Relaxed structures: Ba2ZrPbO6

In Ba2ZrPbO6, one Zr atom in 4 was replaced by Al, In or Sb. All runs used one cell of 40 atoms, in which the atoms and the lattice relaxed.

Al substituting for Zr in Ba2ZrPbO6 (P4/mmm), 1 in 4, spin-polarized, relaxed in PBE (VASP):
{"group": "I4/mmm", "cell": {"a": 11.986, "c": 8.539}, "sites": [["Al", "2a", 0, 0, 0], ["Ba", "16n", 0, 0.2451, 0.2461], ["O", "4d", 0, 0.5, 0.25], ["O", "4e", 0, 0, 0.2438], ["O", "8f", 0.25, 0.25, 0.25], ["O", "8h", 0.1152, 0.1152, 0], ["O", "8h", 0.1227, 0.1227, 0.5], ["O", "16l", 0.1213, 0.3756, 0], ["Pb", "8h", 0.2476, 0.2476, 0], ["Zr", "2b", 0, 0, 0.5], ["Zr", "4c", 0, 0.5, 0]]}

In substituting for Zr in Ba2ZrPbO6 (P4/mmm), 1 in 4, relaxed in PBE (VASP):
{"group": "I4/mmm", "cell": {"a": 12.123, "c": 8.603}, "sites": [["Ba", "16n", 0, 0.2475, 0.2449], ["In", "2a", 0, 0, 0], ["O", "4d", 0, 0.5, 0.25], ["O", "4e", 0, 0, 0.2556], ["O", "8f", 0.25, 0.25, 0.25], ["O", "8h", 0.1222, 0.1222, 0.5], ["O", "8h", 0.1257, 0.1257, 0], ["O", "16l", 0.1217, 0.3782, 0.5], ["Pb", "8h", 0.249, 0.249, 0.5], ["Zr", "2b", 0, 0, 0.5], ["Zr", "4c", 0, 0.5, 0]]}

Sb substituting for Zr in Ba2ZrPbO6 (P4/mmm), 1 in 4, relaxed in PBE (VASP):
{"group": "I4/mmm", "cell": {"a": 12.146, "c": 8.558}, "sites": [["Ba", "16n", 0, 0.2506, 0.2486], ["O", "4d", 0, 0.5, 0.25], ["O", "4e", 0, 0, 0.2443], ["O", "8f", 0.25, 0.25, 0.25], ["O", "8h", 0.1173, 0.1173, 0], ["O", "8h", 0.1206, 0.1206, 0.5], ["O", "16l", 0.121, 0.3779, 0], ["Pb", "8h", 0.2488, 0.2488, 0.5], ["Sb", "2a", 0, 0, 0], ["Zr", "2b", 0, 0, 0.5], ["Zr", "4c", 0, 0.5, 0]]}
